Relaxed structures: In2CuIrSn2

Films of In2CuIrSn2 with (11-20) faces were cut to different thicknesses. Each has the bulk's composition, and bare surfaces. Indices refer to the conventional cell of the ordered crystal (R-3m). The in-plane lattice was held at the bulk's, and all atoms relaxed.

The (11-20) surface of In2CuIrSn2 (R-3m), 4.5 Å film, relaxed in LDA (VASP):
12
Lattice="7.6233 0.0001 0 -2.6378 7.3052 0 0 0 15.242" pbc="T T F"
Sn 6.347 0.944 6.476
In 3.826 2.666 6.484
In 1.159 4.64 6.484
Sn -1.361 6.361 6.476
Cu -1.319 3.653 6.555
Ir 3.812 0 6.744
Ir 2.493 3.653 8.498
Cu 0 0 8.687
In 2.478 0.987 8.758
Sn -0.042 2.708 8.766
Sn 5.028 4.597 8.766
In 2.507 6.318 8.758

The (11-20) surface of In2CuIrSn2 (R-3m), 6.7 Å film, relaxed in LDA (VASP):
18
Lattice="7.6233 0.0001 0 -2.6378 7.3052 0 0 0 17.484" pbc="T T F"
Sn 6.336 0.878 6.372
Sn -1.35 6.427 6.372
In 3.753 2.675 6.546
In 1.232 4.63 6.546
Ir 3.812 0 6.583
Cu -1.319 3.653 6.658
Cu 0 0 8.742
In 2.525 0.866 8.742
Sn -0.044 2.615 8.742
Ir 2.493 3.653 8.742
Sn 5.029 4.691 8.742
In 2.461 6.44 8.742
Cu -1.319 3.653 10.826
Ir 3.812 0 10.901
In 3.753 2.675 10.938
In 1.232 4.63 10.938
Sn 6.336 0.878 11.112
Sn -1.35 6.427 11.112

The (11-20) surface of In2CuIrSn2 (R-3m), 9.0 Å film, relaxed in LDA (VASP):
24
Lattice="7.6233 0.0001 0 -2.6378 7.3052 0 0 0 19.726" pbc="T T F"
Sn 6.337 0.863 6.424
Sn -1.351 6.442 6.424
In 3.751 2.654 6.491
In 1.234 4.652 6.491
Cu -1.319 3.653 6.636
Ir 3.812 0 6.65
Sn -0.016 2.661 8.701
Ir 2.493 3.653 8.666
Sn 5.002 4.644 8.701
Cu 0 0 8.842
In 2.547 0.896 8.802
In 2.438 6.409 8.802
In 3.757 2.756 10.923
Cu -1.319 3.653 10.884
In 1.228 4.549 10.923
Sn 6.32 0.992 11.025
Sn -1.335 6.314 11.025
Ir 3.812 0 11.06
Cu 0 0 13.09
Ir 2.493 3.653 13.076
In 2.553 0.999 13.235
In 2.432 6.306 13.235
Sn -0.032 2.789 13.302
Sn 5.018 4.516 13.302
